Relaxed structures: SiO2

Films of SiO2 with (10-10) faces were cut to different thicknesses. Each has the bulk's composition, and bare surfaces. The in-plane lattice was held at the bulk's, and all atoms relaxed.

The (10-10) surface of SiO2 (P3121), 7.2 Å film, relaxed in PBE:
15
Lattice="5.0226 0 0 0 5.5105 0 0 0 19.4686" pbc="T T F"
O 3.261 1.321 6.56
O 0.03 4.686 7.049
Si 3.717 0.174 7.479
Si 1.176 3.848 7.723
O 2.625 4.423 7.827
O 0.915 2.562 8.614
O 4.151 0.618 9.047
Si 4.941 1.837 9.734
O 4.151 3.056 10.422
O 0.915 1.112 10.855
O 2.625 4.761 11.641
Si 1.176 5.336 11.746
Si 3.717 3.499 11.99
O 0.03 4.499 12.419
O 3.261 2.353 12.909

The (10-10) surface of SiO2 (P3121), 11.6 Å film, relaxed in PBE:
24
Lattice="5.0226 0 0 0 5.5105 0 0 0 23.817" pbc="T T F"
O 3.289 1.374 6.611
O 0.045 4.689 6.951
Si 3.759 0.178 7.458
Si 1.181 3.898 7.701
O 2.639 4.451 7.801
O 0.885 2.647 8.621
O 4.283 0.535 9.024
Si 0.013 1.776 9.724
O 4.06 2.854 10.455
O 1.064 1.139 10.8
O 2.25 4.403 11.588
Si 3.669 3.644 11.821
Si 1.157 0.03 11.996
O 4.761 4.781 12.229
O 3.575 2.535 13.017
O 1.549 0.82 13.362
Si 2.524 1.897 14.093
O 1.772 3.139 14.793
O 3.396 1.027 15.196
O 0.128 4.733 16.016
Si 3.692 5.286 16.116
Si 1.248 3.496 16.359
O 2.556 4.495 16.866
O 0.778 2.299 17.206

The (10-10) surface of SiO2 (P3121), 15.9 Å film, relaxed in PBE:
33
Lattice="5.0226 0 0 0 5.5105 0 0 0 28.1654" pbc="T T F"
O 3.335 1.391 6.623
O 0.083 4.692 6.931
Si 3.806 0.183 7.453
Si 1.217 3.914 7.701
O 2.676 4.464 7.796
O 0.913 2.673 8.633
O 4.355 0.524 9.016
Si 0.036 1.792 9.723
O 4.043 2.841 10.433
O 1.071 1.193 10.835
O 2.228 4.406 11.49
Si 3.642 3.659 11.78
Si 1.155 0.021 11.968
O 4.745 4.79 12.178
O 3.505 2.593 13.005
O 1.606 0.716 13.368
Si 2.551 1.837 14.083
O 1.606 2.958 14.797
O 3.505 1.081 15.161
O 4.745 4.394 15.988
Si 1.155 3.652 16.197
Si 3.642 0.015 16.386
O 2.228 4.778 16.676
O 1.071 2.48 17.33
O 4.043 0.833 17.732
Si 0.036 1.882 18.443
O 4.355 3.15 19.15
O 0.913 1.001 19.533
O 2.676 4.72 20.37
Si 1.217 5.27 20.465
Si 3.806 3.491 20.712
O 0.083 4.493 21.234
O 3.335 2.283 21.542
